Relaxed structures from a DFT study of a vacancy on Si's site in GeSi (F-43m); ordered model

They can include metastable forms, forms that only their symmetry keeps from distorting, and reference structures, such as a clean host or a free molecule. Many lattices were held, and may come from another functional.

A supercell with the defect (32 Ge and 31 Si atoms, charge +2), relaxed in r2SCAN:
63
Lattice="0 11.1066 0 -11.1066 0 0 0 0 11.1066" pbc="T T T"
Ge -5.541 0 -0.001
Ge -2.791 2.776 -0.001
Ge -0.001 5.566 -0.001
Ge -8.331 8.315 -0.001
Si -4.166 1.388 1.388
Si -6.947 4.16 1.419
Si -1.385 4.161 1.356
Si -9.719 6.941 1.388
Si -4.166 6.941 1.388
Si -6.947 9.722 1.356
Si -1.385 9.722 1.419
Ge -2.791 -0.001 2.776
Ge -5.541 2.776 2.776
Ge -0.053 2.828 2.828
Ge -8.331 5.566 2.776
Ge -2.776 5.551 2.792
Ge -5.556 8.331 2.792
Ge -0.001 8.316 2.776
Ge -8.28 11.054 2.827
Si -6.947 1.419 4.16
Si -1.385 1.356 4.16
Si -9.687 4.16 4.16
Si -4.166 4.165 4.165
Si -6.942 6.941 4.165
Si -1.39 6.941 4.165
Si -9.751 9.721 4.161
Si -4.166 9.717 4.165
Ge -0.001 -0.001 5.566
Ge -8.331 2.776 5.566
Ge -2.776 2.792 5.551
Ge -5.551 5.555 5.555
Ge -0.017 5.551 5.551
Ge -8.315 8.331 5.551
Ge -2.78 8.327 5.555
Ge -5.556 11.09 5.551
Si -9.719 1.388 6.941
Si -4.166 1.388 6.941
Si -6.942 4.165 6.941
Si -1.39 4.165 6.941
Si -9.719 6.941 6.941
Si -4.166 6.941 6.941
Si -6.942 9.717 6.941
Si -1.39 9.717 6.941
Ge -8.331 -0.001 8.315
Ge -5.556 2.792 8.332
Ge -0.001 2.776 8.316
Ge -8.315 5.55 8.331
Ge -2.78 5.555 8.327
Ge -5.551 8.327 8.327
Ge -0.017 8.331 8.331
Ge -2.776 11.09 8.332
Si -6.947 1.356 9.722
Si -1.385 1.419 9.722
Si -9.751 4.16 9.722
Si -4.166 4.165 9.717
Si -6.942 6.941 9.717
Si -1.39 6.941 9.717
Si -9.687 9.721 9.721
Si -4.166 9.717 9.717
Ge -8.281 2.826 11.055
Ge -5.556 5.55 11.09
Ge -2.775 8.331 11.09
Ge -0.051 11.054 11.054

A supercell with the defect (108 Ge and 107 Si atoms, charge +2), relaxed in r2SCAN:
215
Lattice="0 16.6599 0 -16.6599 0 0 0 0 16.6599" pbc="T T T"
Ge -5.556 0.001 0.003
Ge -8.324 2.775 0.002
Ge -2.788 2.778 -0.001
Ge -5.555 5.552 0
Ge -0.013 5.569 0.009
Ge -13.885 8.336 0.002
Ge -8.333 8.327 -0.001
Ge -2.777 8.332 0.002
Ge -11.107 11.105 0
Ge -5.549 11.111 0.001
Ge 0.001 11.104 0.003
Ge -13.882 13.872 -0.001
Ge -8.328 13.883 0.002
Ge -11.091 16.647 0.009
Ge -16.622 0.038 0.051
Si -9.711 1.388 1.389
Si -4.166 1.385 1.392
Si -1.364 4.133 1.375
Si -12.49 4.17 1.439
Si -6.941 4.164 1.39
Si -15.272 6.949 1.389
Si -9.721 6.938 1.399
Si -4.158 6.932 1.381
Si -12.495 9.719 1.39
Si -6.943 9.717 1.385
Si -1.39 9.719 1.39
Si -15.275 12.494 1.392
Si -9.728 12.502 1.381
Si -4.159 12.501 1.395
Si -12.527 15.295 1.375
Si -6.941 15.269 1.39
Si -1.367 15.293 1.404
Ge -13.934 0.038 2.739
Ge -16.622 2.725 2.739
Ge -8.325 0 2.776
Ge -11.091 2.767 2.789
Ge -5.556 2.774 2.776
Ge -2.765 5.539 2.788
Ge -13.893 5.569 2.789
Ge -8.329 5.55 2.778
Ge -11.11 8.331 2.778
Ge -5.549 8.325 2.782
Ge 0 8.334 2.776
Ge -13.886 11.104 2.776
Ge -8.335 11.111 2.782
Ge -2.776 11.106 2.777
Ge -11.12 13.895 2.788
Ge -5.554 13.884 2.777
Ge -0.005 13.875 2.782
Ge -2.785 16.655 2.782
Si -12.527 1.402 4.141
Si -1.367 1.373 4.143
Si -15.258 4.133 4.141
Si -15.287 15.293 4.143
Si -6.941 1.387 4.167
Si -9.713 4.169 4.174
Si -4.163 4.157 4.161
Si -12.491 6.947 4.174
Si -6.942 6.94 4.164
Si -1.383 6.94 4.16
Si -15.273 9.719 4.167
Si -9.72 9.718 4.164
Si -4.165 9.717 4.164
Si -12.502 12.496 4.162
Si -6.943 12.495 4.164
Si -1.394 12.49 4.171
Si -9.72 15.277 4.16
Si -4.169 15.266 4.171
Ge -2.768 2.781 5.545
Ge -0.011 5.539 5.542
Ge -13.879 13.891 5.545
Ge -11.12 16.649 5.542
Ge -5.553 -0.001 5.553
Ge -13.882 2.778 5.565
Ge -8.328 2.775 5.554
Ge -11.107 5.553 5.556
Ge -5.553 5.552 5.555
Ge -13.885 8.332 5.554
Ge -8.33 8.33 5.555
Ge -2.777 8.329 5.554
Ge -11.108 11.107 5.555
Ge -5.554 11.106 5.555
Ge -0.001 11.106 5.553
Ge -8.33 13.883 5.554
Ge -2.779 13.881 5.555
Ge -0.005 16.655 5.562
Si -15.275 1.385 6.942
Si -9.728 1.396 6.934
Si -4.159 1.382 6.936
Si -12.491 4.169 6.948
Si -6.941 4.163 6.944
Si -1.385 4.157 6.94
Si -15.264 6.931 6.934
Si -9.718 6.942 6.944
Si -4.163 6.94 6.94
Si -12.497 9.719 6.944
Si -6.942 9.718 6.941
Si -1.387 9.717 6.942
Si -15.278 12.501 6.936
Si -9.72 12.496 6.94
Si -4.166 12.493 6.943
Si -12.502 15.275 6.94
Si -6.943 15.273 6.942
Si -1.394 15.266 6.946
Ge -13.886 0.001 8.332
Ge -2.776 -0.001 8.33
Ge -11.107 2.776 8.332
Ge -5.549 2.775 8.326
Ge 0.001 2.774 8.332
Ge -13.884 5.552 8.332
Ge -8.329 5.553 8.331
Ge -2.778 5.552 8.33
Ge -11.107 8.33 8.331
Ge -5.554 8.33 8.331
Ge -0.005 8.325 8.326
Ge -13.885 11.111 8.326
Ge -8.33 11.106 8.331
Ge -2.778 11.106 8.331
Ge -11.108 13.882 8.33
Ge -5.554 13.882 8.331
Ge -0.001 13.884 8.33
Ge -8.335 16.655 8.326
Si -12.495 1.386 9.717
Si -6.943 1.391 9.72
Si -1.39 1.387 9.717
Si -15.273 4.164 9.717
Si -9.719 4.163 9.72
Si -4.167 4.163 9.717
Si -12.497 6.941 9.72
Si -6.942 6.941 9.718
Si -1.388 6.94 9.719
Si -15.269 9.717 9.72
Si -9.719 9.718 9.718
Si -4.164 9.718 9.718
Si -12.497 12.493 9.717
Si -6.942 12.496 9.718
Si -1.387 12.495 9.719
Si -15.273 15.269 9.717
Si -9.72 15.272 9.719
Si -4.165 15.273 9.719
Ge -11.11 -0.001 11.106
Ge 0 0 11.102
Ge -13.885 2.775 11.101
Ge -8.333 2.778 11.11
Ge -2.777 2.775 11.104
Ge -11.105 5.555 11.105
Ge -5.555 5.553 11.106
Ge -0.001 5.55 11.106
Ge -13.882 8.327 11.11
Ge -8.33 8.33 11.107
Ge -2.779 8.33 11.107
Ge -11.107 11.105 11.106
Ge -5.554 11.106 11.107
Ge -0.005 11.111 11.112
Ge -13.885 13.883 11.104
Ge -8.33 13.881 11.107
Ge -2.777 13.883 11.107
Ge -5.549 16.655 11.112
Si -15.272 1.388 12.488
Si -9.721 1.378 12.498
Si -4.158 1.396 12.505
Si -12.501 4.159 12.491
Si -6.943 4.163 12.495
Si -1.397 4.169 12.489
Si -15.282 6.938 12.498
Si -9.72 6.94 12.496
Si -4.167 6.942 12.495
Si -12.497 9.717 12.495
Si -6.942 9.718 12.495
Si -1.388 9.718 12.497
Si -15.264 12.502 12.505
Si -9.718 12.493 12.495
Si -4.163 12.496 12.497
Si -12.49 15.263 12.489
Si -6.942 15.272 12.497
Si -1.383 15.277 12.497
Ge -8.329 -0.001 13.886
Ge -11.106 2.791 13.882
Ge -5.555 2.776 13.884
Ge -0.013 2.767 13.868
Ge -13.868 5.554 13.882
Ge -8.329 5.555 13.882
Ge -2.78 5.553 13.883
Ge -11.105 8.331 13.882
Ge -5.555 8.33 13.884
Ge -0.001 8.331 13.886
Ge -13.884 11.105 13.884
Ge -8.329 11.105 13.884
Ge -2.778 11.107 13.884
Ge -11.107 13.88 13.883
Ge -5.553 13.882 13.884
Ge -0.011 13.895 13.897
Ge -13.893 16.647 13.868
Ge -2.765 16.649 13.897
Si -12.49 1.338 15.267
Si -6.941 1.386 15.272
Si -1.364 1.402 15.304
Si -15.322 4.17 15.267
Si -9.714 4.159 15.277
Si -4.171 4.169 15.268
Si -12.501 6.945 15.277
Si -6.943 6.941 15.273
Si -1.397 6.947 15.267
Si -15.273 9.719 15.272
Si -9.719 9.717 15.273
Si -4.167 9.719 15.274
Si -12.491 12.489 15.268
Si -6.941 12.493 15.274
Si -1.385 12.496 15.279
Si -15.258 15.295 15.304
Si -9.713 15.263 15.267
Si -4.163 15.275 15.279
Ge -13.784 2.876 16.56
Ge -11.106 5.554 16.645
Ge -2.769 13.891 16.655

A supercell with the defect (32 Ge and 31 Si atoms, charge +2), relaxed in HSE06 with r2SCAN's correction to the forces for the k-mesh:
63
Lattice="0 11.0927 0 -11.0927 0 0 0 0 11.0927" pbc="T T T"
Ge -5.591 5.502 0.007
Ge -8.587 2.506 0.267
Si -7.028 4.065 1.35
Si -1.399 4.213 1.311
Si -6.879 9.693 1.311
Si -4.161 1.396 1.377
Si -9.697 6.931 1.377
Si -4.176 6.916 1.369
Si -1.383 9.71 1.412
Ge -5.528 2.813 2.736
Ge -8.28 5.564 2.736
Ge -2.777 0.019 2.754
Ge -2.772 5.569 2.786
Ge -11.073 8.316 2.753
Ge -5.524 8.32 2.786
Ge -0.132 2.99 2.905
Ge -8.103 10.961 2.905
Si -1.384 1.361 4.157
Si -6.879 1.462 4.173
Si -9.631 4.213 4.172
Si -4.159 4.174 4.154
Si -6.919 6.933 4.154
Si -1.377 6.953 4.15
Si -9.732 9.71 4.156
Si -4.139 9.715 4.15
Ge -2.776 2.799 5.549
Ge -0.013 5.569 5.545
Ge -8.294 8.317 5.549
Ge -2.769 8.323 5.543
Ge -5.524 11.08 5.545
Ge -11.073 0.02 5.55
Ge -8.309 2.784 5.565
Ge -5.543 5.55 5.553
Si -9.697 1.396 6.935
Si -4.176 1.405 6.95
Si -1.381 4.174 6.933
Si -9.688 6.916 6.949
Si -4.156 6.936 6.93
Si -6.919 9.711 6.933
Si -1.377 9.715 6.913
Si -6.928 4.165 6.952
Ge -8.28 0.037 8.302
Ge -11.056 2.813 8.302
Ge -2.78 5.55 8.316
Ge -5.543 8.313 8.316
Ge -0.013 8.321 8.297
Ge -2.772 11.08 8.297
Ge -5.591 2.767 8.364
Ge -8.326 5.502 8.364
Si -1.399 1.462 9.653
Si -4.179 4.165 9.701
Si -6.928 6.914 9.701
Si -1.381 6.933 9.692
Si -9.631 9.694 9.653
Si -4.159 9.711 9.692
Si -7.028 1.424 9.801
Si -9.669 4.065 9.801
Ge -0.13 10.963 10.877
Ge -5.528 0.037 11.053
Ge -2.792 2.784 11.082
Ge -11.056 5.564 11.053
Ge -8.309 8.301 11.082
Ge -2.776 8.317 11.067

A supercell with the defect (32 Ge and 31 Si atoms, charge +2), relaxed in HSE06 with r2SCAN's correction to the forces for the k-mesh:
63
Lattice="0 11.0927 0 -11.0927 0 0 0 0 11.0927" pbc="T T T"
Si -4.161 1.386 1.387
Si -6.935 4.158 1.423
Si -1.387 4.158 1.351
Si -9.707 6.932 1.387
Si -4.161 6.932 1.387
Si -6.935 9.706 1.351
Si -1.387 9.706 1.423
Ge -2.788 0 2.773
Ge -5.53 2.774 2.773
Ge -0.06 2.835 2.834
Ge -2.77 5.545 2.788
Ge -8.318 5.563 2.773
Ge -5.548 8.322 2.788
Ge 0 8.304 2.773
Ge -8.258 11.032 2.834
Si -1.387 1.35 4.16
Si -6.935 1.422 4.16
Si -9.671 4.158 4.16
Si -4.16 4.161 4.162
Si -6.932 6.933 4.162
Si -1.389 6.932 4.162
Si -9.743 9.706 4.16
Si -4.161 9.704 4.162
Ge -2.77 2.789 5.544
Ge -0.015 5.545 5.544
Ge -5.543 5.55 5.549
Ge -8.303 8.322 5.544
Ge -2.775 8.317 5.549
Ge -5.548 11.078 5.544
Ge 0 0 5.562
Ge -8.318 2.774 5.562
Si -9.707 1.386 6.934
Si -4.161 1.386 6.934
Si -6.932 4.161 6.934
Si -1.389 4.161 6.933
Si -9.707 6.932 6.934
Si -4.161 6.932 6.934
Si -6.932 9.704 6.933
Si -1.389 9.704 6.934
Ge -8.318 0 8.303
Ge -5.548 2.789 8.321
Ge 0 2.774 8.303
Ge -8.303 5.545 8.321
Ge -2.775 5.55 8.316
Ge -5.543 8.317 8.316
Ge -0.015 8.322 8.321
Ge -2.77 11.078 8.321
Si -6.935 1.35 9.708
Si -1.387 1.422 9.708
Si -9.743 4.158 9.708
Si -4.161 4.161 9.705
Si -6.932 6.932 9.705
Si -1.389 6.933 9.705
Si -9.671 9.706 9.708
Si -4.16 9.704 9.705
Ge -8.258 2.835 11.031
Ge -0.06 11.032 11.031
Ge -5.53 0 11.092
Ge -2.788 2.774 11.092
Ge -5.548 5.545 11.077
Ge 0 5.563 11.092
Ge -8.318 8.304 11.092
Ge -2.77 8.322 11.077

A supercell with the defect (32 Ge and 31 Si atoms, charge +2), relaxed in PBEsol with r2SCAN's correction to the forces for the k-mesh:
63
Lattice="0 11.1205 0 -11.1205 0 0 0 0 11.1205" pbc="T T T"
Ge -5.589 5.518 0.034
Ge -11.075 0.029 0.053
Ge -8.769 2.319 0.47
Si -7.105 4.059 1.208
Si -6.963 9.774 1.349
Si -4.188 1.426 1.35
Si -1.339 4.155 1.362
Si -9.722 6.947 1.367
Si -4.175 6.952 1.374
Si -1.383 9.752 1.369
Ge -5.59 2.827 2.73
Ge -8.293 5.538 2.731
Ge -8.381 0.017 2.769
Ge -11.079 2.73 2.761
Ge -2.763 5.559 2.774
Ge -11.118 8.326 2.773
Ge -5.56 8.365 2.771
Ge -2.783 11.119 2.78
Si -6.961 1.438 4.13
Si -1.384 1.397 4.145
Si -9.676 4.164 4.127
Si -4.175 4.19 4.143
Si -6.944 6.956 4.135
Si -9.763 9.751 4.144
Si -1.381 6.953 4.161
Si -4.17 9.74 4.162
Ge -5.564 0.012 5.538
Ge -11.105 5.543 5.547
Ge -11.117 0.005 5.575
Ge -8.329 2.785 5.567
Ge -2.772 2.805 5.567
Ge -5.56 5.568 5.561
Ge -8.314 8.348 5.556
Ge -2.773 8.342 5.56
Si -9.728 1.403 6.947
Si -4.174 1.411 6.946
Si -6.942 4.18 6.945
Si -9.701 6.962 6.937
Si -4.164 6.957 6.943
Si -1.381 9.74 6.947
Si -6.947 9.768 6.946
Si -1.355 4.178 6.959
Ge -2.766 0.009 8.347
Ge -2.768 5.563 8.334
Ge -5.561 8.343 8.33
Ge -8.298 0.055 8.363
Ge -11.048 2.807 8.373
Ge -5.591 2.754 8.389
Ge -8.342 5.516 8.389
Ge -11.106 8.352 8.36
Si -1.338 1.42 9.744
Si -4.186 4.193 9.709
Si -1.358 6.937 9.718
Si -6.938 6.951 9.718
Si -9.68 9.777 9.738
Si -4.181 9.757 9.709
Si -7.111 1.57 9.832
Si -9.565 4.045 9.839
Ge -5.594 0.056 11.078
Ge -2.772 2.797 11.106
Ge -11.047 5.521 11.091
Ge -8.326 8.337 11.115
Ge -2.776 8.334 11.094

A supercell with the defect (32 Ge and 31 Si atoms, charge +2), relaxed in PBEsol with r2SCAN's correction to the forces for the k-mesh:
63
Lattice="0 11.1205 0 -11.1205 0 0 0 0 11.1205" pbc="T T T"
Ge -5.547 0.001 0
Ge -2.792 2.781 0
Ge 0.001 5.573 0
Ge -8.34 8.329 0
Si -4.171 1.389 1.391
Si -6.962 4.159 1.42
Si -1.38 4.159 1.361
Si -9.731 6.95 1.391
Si -4.171 6.95 1.391
Si -6.962 9.741 1.361
Si -1.38 9.741 1.42
Ge -2.792 0.001 2.779
Ge -5.547 2.781 2.779
Ge -0.013 2.794 2.793
Ge -8.34 5.573 2.779
Ge -2.774 5.555 2.795
Ge -5.565 8.347 2.795
Ge 0.001 8.329 2.779
Ge -8.326 11.107 2.793
Si -6.962 1.419 4.16
Si -1.38 1.36 4.16
Si -9.701 4.159 4.16
Si -4.171 4.17 4.171
Si -6.951 6.95 4.171
Si -1.391 6.95 4.171
Si -9.761 9.741 4.16
Si -4.171 9.73 4.171
Ge 0.001 0.001 5.572
Ge -8.34 2.781 5.572
Ge -2.774 2.797 5.554
Ge -5.557 5.564 5.562
Ge -0.015 5.555 5.554
Ge -8.324 8.347 5.554
Ge -2.782 8.338 5.562
Ge -5.565 11.105 5.554
Si -9.731 1.389 6.951
Si -4.171 1.389 6.951
Si -6.951 4.17 6.951
Si -1.391 4.17 6.951
Si -9.731 6.95 6.951
Si -4.171 6.95 6.951
Si -6.951 9.73 6.951
Si -1.391 9.73 6.951
Ge -8.34 0.001 8.328
Ge -5.565 2.797 8.345
Ge 0.001 2.781 8.328
Ge -8.324 5.555 8.345
Ge -2.782 5.564 8.337
Ge -5.557 8.338 8.337
Ge -0.015 8.347 8.345
Ge -2.774 11.105 8.345
Si -6.962 1.36 9.742
Si -1.38 1.419 9.742
Si -9.761 4.159 9.742
Si -4.171 4.17 9.731
Si -6.951 6.95 9.731
Si -1.391 6.95 9.731
Si -9.701 9.741 9.742
Si -4.171 9.73 9.731
Ge -8.326 2.794 11.106
Ge -5.565 5.555 11.104
Ge -2.774 8.347 11.104
Ge -0.013 11.107 11.106
